Crystal record: La3Ni3Ge2 (Cmcm)

The starting structure is a calculated one from the Alexandria database (agm005579750).

How was it computed?
Structure relaxed by r2SCAN in our DFT code. Also run on that structure: the hybrid HSE06 (our DFT code). Relaxed separately: PBEsol (our DFT code) and the machine-learned potential MACE-MPA-0.

Computing times, on virtual CPUs of a shared AMD EPYC server
Method | k-points | One run
r2SCAN (our DFT code) | 8×8×2 | 2.1 min on 2 CPUs
r2SCAN (VASP) | 8×8×2 | not given
PBEsol (our DFT code) | 8×8×2 | 2 min on 1 CPU
r2SCAN+rVV10 (our DFT code) | 8×8×2 | 93 s on 2 CPUs
HSE06 (our DFT code) | 8×8×2 | 88 s on 12 CPUs
HISS (our DFT code) | 8×8×2 | 2 min on 12 CPUs
MACE-MPA-0 | n/a | under 1 s on 1 CPU
One run is the wall time to compute the 16-atom cell from scratch, at fixed geometry with those k-points, plus any analysis of its bands, orbitals and charges, which differs between methods.

The properties listed below are for a state with no moment on Ni. HSE06 tends to make a metal's bands too wide and its moments too large, so a GGA is often nearer to measurement. The density of states is a broadened average over interpolated bands, and can be 20% or more from the value at the Fermi level itself.

Where are the atoms?
The crystal is orthorhombic, Cmcm (No. 63), with a = 4.235 Å, b = 10.303 Å, c = 16.271 Å. Its sites are Ni 4c (0, 0.2483, 1/4), 8f (0, 0.0694, 0.5603); Ge 8f (0, 0.3560, 0.1215); La 4c (0, 0.0385, 3/4), 8f (0, 0.6451, 0.0775).

What does the calculation predict?
Formation energy (eV/atom): r2SCAN gives −0.572, PBEsol gives −0.554, MACE-MPA-0 gives −0.577
Volume per atom (Å³): r2SCAN gives 22.19, PBEsol gives 21.27, MACE-MPA-0 gives 22.21
Bulk modulus (GPa): PBEsol gives 70, MACE-MPA-0 gives 59
Density of states within 0.4 eV of E_F (states/eV per atom): r2SCAN gives 0.75, HSE06 gives 0.53, PBEsol gives 0.81
Shear modulus (GPa): PBEsol gives 17, MACE-MPA-0 gives 13
Debye temperature from elasticity (K): PBEsol gives 187, MACE-MPA-0 gives 164
Highest phonon at Γ (cm⁻¹): PBEsol gives 242, MACE-MPA-0 gives 222

It has no band gap in r2SCAN, and the states at the Fermi level are mainly La d and Ni d. It has none in HSE06 or HISS either.

What is known of its stability?
At 0 K, PBEsol finds no imaginary vibration at the zone centre.